Mn4Pt4BiSb3 (P-43m)

Mn4Pt4BiSb3 was built from MnRhSb (F-43m) by replacing 25% of the Sb by Bi in an ordered pattern, then replacing Rh by Pt.

Method
Structure relaxed by PBEsol in our DFT code. Relaxed separately: the hybrid HSE06 (our DFT code) and the machine-learned potential PET-OMat-S.

Computing times, on virtual CPUs of a shared AMD EPYC server
Method | k-points | One run
PBEsol (our DFT code) | 5×5×5 | 77 s on 1 CPU
r2SCAN (our DFT code) | 5×5×5 | 58 s on 1 CPU
TM (VASP) | 5×5×5 | not given
HSE06 (our DFT code) | 5×5×5 | 60 s on 16 CPUs
HSE06 (VASP) | 6×6×6 | not given
PET-OMat-S | n/a | under 1 s on 1 CPU
PBEsol+DMFT (w2dynamics) | 6×6×6 | not given
One run is the wall time to compute the 12-atom cell from scratch, at fixed geometry with those k-points, plus any analysis of its bands, orbitals and charges, which differs between methods. HSE06 (VASP) takes its exact exchange from every second k-point along each axis. DMFT's k-points and times are for primitive cells, which can have fewer atoms, and one run covers its bands and all the iterations of its loop.

The formation energy's elemental references include antiferromagnetic fcc Mn. HSE06 tends to make a metal's bands too wide and its moments too large, so a GGA is often nearer to measurement. The density of states is a broadened average over interpolated bands, and can be 20% or more from the value at the Fermi level itself. Bulk Mn4Pt4BiSb3 was computed with parallel spins. At its relaxed geometry under PBEsol, the lower of two antiparallel starts ends about 95 meV per magnetic atom higher, and no other order was tried.

Properties
Property | PBEsol | HSE06 | PET-OMat-S
Formation energy (eV/atom) | −0.223 | −0.670 | −0.317
Spin moment per atom (μB) | 1.34 | 1.41 | n/a
Volume per atom (Å³) | 19.70 | 20.59 | 20.49
Bulk modulus (GPa) | 121 | n/a | 102
Density of states within 0.4 eV of E_F (states/eV per atom) | 0.30 | 0.30 | n/a
Shear modulus (GPa) | 29 | n/a | 36

It has no band gap in PBEsol. It has none in HSE06 either. Dynamical mean-field theory (PBEsol+DMFT in w2dynamics; U = 6 eV and J = 0.76 eV on Mn d; a static U of 2 eV on Sb p) describes the paramagnet at 600 K. Such results depend on U and J, and some true Mott insulators stay metals. The paramagnet is a bad metal, in which d electrons of Mn scatter too strongly to form quasiparticles, so it has no mass enhancement. It has unscreened d moments of up to 3.9 μB.

Stability
At 0 K, PBEsol finds no imaginary vibration at the zone centre.

Structure
data_Mn4Pt4BiSb3
_symmetry_space_group_name_H-M 'P-43m'
_symmetry_Int_Tables_number 215
_cell_length_a 6.184
_cell_length_b 6.184
_cell_length_c 6.184
_cell_angle_alpha 90
_cell_angle_beta 90
_cell_angle_gamma 90
loop_
_atom_site_label
_atom_site_fract_x
_atom_site_fract_y
_atom_site_fract_z
Mn1 0 0 0
Mn2 0 0.5 0.5
Pt1 0.2441 0.2441 0.7559
Bi1 0.5 0.5 0.5
Sb1 0 0 0.5